Crystal record: Mg3STe2 (Imm2)

Mg3STe2 was built from Cd3STe2 (Imm2; itself made from CdTe by substitution) by replacing Cd by Mg.

How was it computed?
The geometry is from r2SCAN (our DFT code, 500 eV cutoff) under symmetry constraints. Single-point runs followed with G0W0@HSE06 (VASP). Values from PBEsol (our DFT code) follow a separate relaxation.

Computing times, on virtual CPUs of a shared AMD EPYC server
Method | k-points | One run
r2SCAN (our DFT code) | 6×6×6 | 51 s on 1 CPU
r2SCAN (VASP) | 6×6×6 | not given
PBEsol (our DFT code) | 6×6×6 | 34 s on 1 CPU
r2SCAN+rVV10 (our DFT code) | 6×6×6 | 46 s on 1 CPU
Hartree-Fock (VASP) | 4×4×4 | not given
HSE06 (VASP) | 4×4×4 | not given
G0W0@HSE06 (VASP) | 3×3×3 | not given
evGW0@r2SCAN (VASP) | 3×3×3 | not given
One run is the wall time to compute the 6-atom cell from scratch, at fixed geometry with those k-points, plus any analysis of its bands, orbitals and charges, which differs between methods.

The G0W0@HSE06 gap is rough, as its basis and k-mesh aren't fully converged. Spin-orbit coupling is left out of the properties listed below, though the crystal holds Te. The formation energy's elemental references include the S8 molecule.

Where are the atoms?
data_Mg3STe2
_symmetry_space_group_name_H-M 'Imm2'
_symmetry_Int_Tables_number 44
_cell_length_a 4.38
_cell_length_b 13.189
_cell_length_c 6.152
_cell_angle_alpha 90
_cell_angle_beta 90
_cell_angle_gamma 90
loop_
_atom_site_label
_atom_site_fract_x
_atom_site_fract_y
_atom_site_fract_z
S1 0 0 0.2544
Mg1 0 0.1519 0.0213
Mg2 0.5 0 0.4596
Te1 0 0.3363 0.2466

What does the calculation predict?
Property | r2SCAN | G0W0@HSE06 | PBEsol
Band gap (eV) | 2.61 | 3.68 | 1.90
Formation energy (eV/atom) | −1.231 | n/a | −1.000
Volume per atom (Å³) | 29.61 | n/a | 29.27
Mean static permittivity | n/a | n/a | 7.9
Bulk modulus (GPa) | n/a | n/a | 42
Harmonic-mean electron mass (m_e) | 0.233 | n/a | 0.197

In r2SCAN the gap is indirect; the valence edge is mainly Te p. The self-consistent evGW0@r2SCAN in the program VASP gives a band gap of 3.69 eV. Hartree-Fock typically makes a semiconductor's gap 5.9 eV too wide. Hartree-Fock in the program VASP disagrees on the band gap, giving 8.44 eV.

What is known of its stability?
At 0 K, r2SCAN finds no imaginary vibration at the zone centre.